Relaxed structures: AgAlTe2

One point defect at a time was put into AgAlTe2: Ag-on-Al antisite; Te vacancy. The perfect cell has 52 atoms. Its lattice was held, and the atoms relaxed.

A neutral Ag-on-Al antisite in AgAlTe2 (R-3m), 52-atom cell, relaxed in PBE:
{"group": "R-3", "cell": {"a": 14.755, "c": 20.725}, "sites": [["Ag", "3a", 0, 0, 0], ["Ag", "3b", 0, 0, 0.5], ["Ag", "18f", 0.0251, 0.5906, 0.167], ["Ag", "18f", 0.0516, 0.1797, 0.8331], ["Al", "18f", 0.0262, 0.591, 0.6671], ["Al", "18f", 0.0505, 0.1794, 0.3336], ["Te", "6c", 0, 0, 0.2575], ["Te", "18f", 0.0254, 0.5897, 0.9235], ["Te", "18f", 0.0264, 0.5878, 0.4095], ["Te", "18f", 0.0461, 0.1782, 0.5891], ["Te", "18f", 0.0546, 0.1869, 0.0792]]}

A neutral Te vacancy in AgAlTe2 (R-3m), 52-atom cell, relaxed in PBE:
{"group": "R3", "cell": {"a": 14.755, "c": 20.725}, "sites": [["Ag", "3a", 0, 0, 0.7322], ["Ag", "9b", 0.0298, 0.5897, 0.3984], ["Ag", "9b", 0.0546, 0.1847, 0.0668], ["Ag", "9b", 0.1008, 0.3593, 0.3966], ["Ag", "9b", 0.176, 0.1196, 0.3952], ["Al", "3a", 0, 0, 0.2297], ["Al", "9b", 0.026, 0.5879, 0.8962], ["Al", "9b", 0.0524, 0.1786, 0.5653], ["Al", "9b", 0.1023, 0.3584, 0.8982], ["Al", "9b", 0.1886, 0.7208, 0.5575], ["Te", "3a", 0, 0, 0.4885], ["Te", "9b", 0.028, 0.5877, 0.6413], ["Te", "9b", 0.0328, 0.5982, 0.1502], ["Te", "9b", 0.0478, 0.173, 0.8268], ["Te", "9b", 0.0529, 0.1808, 0.3066], ["Te", "9b", 0.0985, 0.3629, 0.1555], ["Te", "9b", 0.1125, 0.3661, 0.6432], ["Te", "9b", 0.1774, 0.1271, 0.1521], ["Te", "9b", 0.1813, 0.1268, 0.6417]]}
